Computed properties of Sc2FeBiO6 (R3)

This crystal was modelled from Sc2TiBiO6 (R3; itself made from BiFeO3 by substitution) by replacing Ti by Fe.

PBEsol: plane-wave DFT (VASP), gave the structure
MACE-MPA-0: machine-learned potential, relaxed for itself

Computing times, on virtual CPUs of a shared server
Method | k-points | One run
PBEsol (VASP) | 7×7×7 | 2.9 min on 4 CPUs
MACE-MPA-0 | n/a | under 1 s on 1 CPU
One run is the wall time to compute the 10-atom cell from scratch, at fixed geometry with those k-points, plus any analysis of its bands, orbitals and charges, which differs between methods.

Spin-orbit coupling is left out of the properties listed below, though the crystal holds Bi. In PBEsol, the valence edge lies off the points of symmetry and was only roughly located, which at times puts the hole mass 10% or more off. The spins were started parallel, and another order may lie lower.

Property | PBEsol | MACE-MPA-0
Band gap (eV) | 0.74 | n/a
Formation energy (eV/atom) | −2.373 | n/a
Spin moment per atom (μB) | 0.50 | n/a
Volume per atom (Å³) | 12.18 | 12.79
Bulk modulus (GPa) | n/a | 155
Harmonic-mean hole mass (m_e) | 2.67 | n/a

In PBEsol the valence edge is mainly O p and Fe d; the conduction edge is mainly Fe d.

At 0 K, MACE-MPA-0 finds no imaginary vibration in a supercell of 80 atoms.

The crystal is trigonal (R3). Its primitive cell in fractional coordinates:
a, b, c = 5.718, 5.718, 5.718 Å; α, β, γ = 56.6°, 56.6°, 56.6°
O 0.0642 0.8643 0.4182
O 0.8643 0.4182 0.0642
O 0.4182 0.0642 0.8643
O 0.6249 0.9367 0.3011
O 0.9367 0.3011 0.6249
O 0.3011 0.6249 0.9367
Sc 0.2223 0.2223 0.2223
Sc 0.7149 0.7149 0.7149
Fe 0.0112 0.0112 0.0112
Bi 0.4959 0.4959 0.4959

Sc has 6 O at 2.04 to 2.19 Å; Fe has 6 O at 2.01 to 2.13 Å; Bi has 6 O at 2.28 to 2.49 Å.